Relaxed structures: Ge3Si3N8

The amount of O in Ge3Si3N8 was varied, by putting it in place of one N atom (site 8 of 8) in cells of 28 and 14 atoms. In each cell the atoms and the lattice relaxed.

O substituting for N (site 8 of 8) in Ge3Si3N8 (Pm), 6.25% O, relaxed in PBEsol (GPAW):
28
Lattice="0 6.0066 0 3.9595 0 -6.9021 -7.8869 -3.0033 0.0186" pbc="T T T"
N 1.484 3.003 -6.762
Ge 1.363 1.484 -5.705
Ge 1.363 4.523 -5.705
Si -1.648 -1.51 -5.248
Si -1.648 1.51 -5.248
N -2.48 3.003 -4.856
N -2.435 0 -4.814
N -5.05 -1.503 -4.574
N -5.05 1.503 -4.574
N -0.074 1.547 -4.519
N -0.074 4.46 -4.519
Ge -4.152 0 -4.086
Ge -4.158 3.003 -4.062
Si 0.214 1.515 -2.801
Si 0.214 4.492 -2.801
N -3.872 0 -2.259
N 1.011 0 -2.31
N 1.026 3.003 -2.296
N -3.871 3.003 -2.239
N -1.408 1.52 -2.103
N -1.408 4.486 -2.103
Si -2.225 0 -1.758
Si -2.256 3.003 -1.596
Ge -5.362 0 -1.153
Ge -5.371 3.003 -1.15
N -5.376 -1.498 -0.084
O -2.326 0 -0.059
N -5.376 1.498 -0.084

O substituting for N (site 8 of 8) in Ge3Si3N8 (Pm), 12.5% O, relaxed in PBEsol (GPAW):
14
Lattice="0 3.0179 0 -4.0519 0 7.0117 7.8237 0 -0.1603" pbc="T T T"
Ge 5.143 1.509 1.036
Si 2.151 1.509 1.598
N 1.319 0 1.984
N 3.719 1.509 2.321
N -1.26 1.509 2.439
Ge -0.33 0 2.87
Si 4.045 1.509 4.015
N 4.825 0 4.516
N -0.008 0 4.712
N 2.428 1.509 4.721
Si 1.652 0 5.196
Ge -1.514 0 5.804
O 1.738 0 6.889
N -1.556 1.509 6.874
